Relaxed structures from a DFT study of InAs (F-43m) with Si on 1.56% of the In sites (2.8×10²⁰ cm⁻³); periodic array of neutral dopants, at the undoped r2SCAN+rVV10 lattice

They can include metastable forms, forms that only their symmetry keeps from distorting, and reference structures, such as a clean host or a free molecule. Many lattices were held, and may come from another functional.

A doped cell (64 As, 63 In and 1 Si atoms), relaxed in r2SCAN on the undoped crystal's lattice:
128
Lattice="0 12.1647 12.1647 12.1647 0 12.1647 12.1647 12.1647 0" pbc="T T T"
Si 0 0 0
In 6.082 6.082 0.005
As 1.396 1.396 1.396
As 10.769 10.769 1.396
As 4.537 4.537 1.513
As 7.627 7.627 1.513
In 6.078 3.04 3.04
In 3.04 6.078 3.04
In 9.125 6.087 3.04
In 6.087 9.125 3.04
As 4.537 1.513 4.537
As 1.513 4.537 4.537
As 10.652 7.627 4.537
As 7.627 10.652 4.537
As 7.604 4.561 4.561
As 4.561 7.604 4.561
As 13.684 10.646 4.571
As 10.646 13.684 4.571
In 6.082 0.005 6.082
In 3.04 3.04 6.078
In 9.125 3.04 6.087
In 0.005 6.082 6.082
In 6.082 6.082 6.082
In 12.16 6.082 6.082
In 3.04 9.125 6.087
In 9.125 9.125 6.078
In 6.082 12.16 6.082
In 12.165 12.165 6.094
As 7.627 1.513 7.627
As 10.652 4.537 7.627
As 4.561 4.561 7.604
As 1.513 7.627 7.627
As 7.604 7.604 7.604
As 13.683 7.602 7.602
As 10.642 10.642 7.604
As 16.727 10.647 7.602
As 4.537 10.652 7.627
As 7.602 13.683 7.602
As 13.687 13.687 7.604
As 10.647 16.727 7.602
In 6.087 3.04 9.125
In 3.04 6.087 9.125
In 9.125 6.078 9.125
In 6.078 9.125 9.125
In 12.165 9.125 9.125
In 9.125 12.165 9.125
In 15.204 12.164 9.125
In 12.164 15.204 9.125
As 13.684 4.571 10.646
As 10.642 7.604 10.642
As 16.727 7.602 10.647
As 7.604 10.642 10.642
As 13.685 10.644 10.644
As 19.759 10.646 10.646
As 4.571 13.684 10.646
As 10.644 13.685 10.644
As 16.725 13.687 10.642
As 7.602 16.727 10.647
As 13.687 16.725 10.642
As 10.646 19.759 10.646
As 7.627 4.537 10.652
As 4.537 7.627 10.652
As 10.769 1.396 10.769
As 1.396 10.769 10.769
In 6.082 6.082 12.16
In 12.165 6.094 12.165
In 9.125 9.125 12.165
In 15.204 9.125 12.164
In 6.094 12.165 12.165
In 12.165 12.165 12.165
In 18.235 12.165 12.165
In 9.125 15.204 12.164
In 15.204 15.204 12.165
In 21.317 15.177 12.19
In 12.165 18.235 12.165
In 15.177 21.317 12.19
As 10.646 4.571 13.684
As 7.602 7.602 13.683
As 13.687 7.604 13.687
As 4.571 10.646 13.684
As 10.644 10.644 13.685
As 16.725 10.642 13.687
As 7.604 13.687 13.687
As 13.685 13.685 13.685
As 19.759 13.684 13.684
As 10.642 16.725 13.687
As 16.727 16.727 13.683
As 13.684 19.759 13.684
In 12.164 9.125 15.204
In 9.125 12.164 15.204
In 15.204 12.165 15.204
In 21.317 12.19 15.177
In 12.165 15.204 15.204
In 18.243 15.21 15.21
In 24.304 15.177 15.177
In 15.21 18.243 15.21
In 21.284 18.251 15.21
In 12.19 21.317 15.177
In 18.251 21.284 15.21
In 15.177 24.304 15.177
As 10.647 7.602 16.727
As 7.602 10.647 16.727
As 13.687 10.642 16.725
As 10.642 13.687 16.725
As 16.727 13.683 16.727
As 13.683 16.727 16.727
As 19.767 16.727 16.727
As 16.727 19.767 16.727
In 12.165 12.165 18.235
In 15.21 15.21 18.243
In 18.247 18.247 18.247
In 21.284 21.284 18.243
In 21.284 15.21 18.251
In 15.21 21.284 18.251
As 10.646 10.646 19.759
As 13.684 13.684 19.759
As 16.727 16.727 19.767
As 19.767 19.767 19.767
In 15.177 12.19 21.317
In 12.19 15.177 21.317
In 18.251 15.21 21.284
In 21.284 18.243 21.284
In 15.21 18.251 21.284
In 18.243 21.284 21.284
In 24.304 21.317 21.317
In 21.317 24.304 21.317
In 15.177 15.177 24.304
In 21.317 21.317 24.304
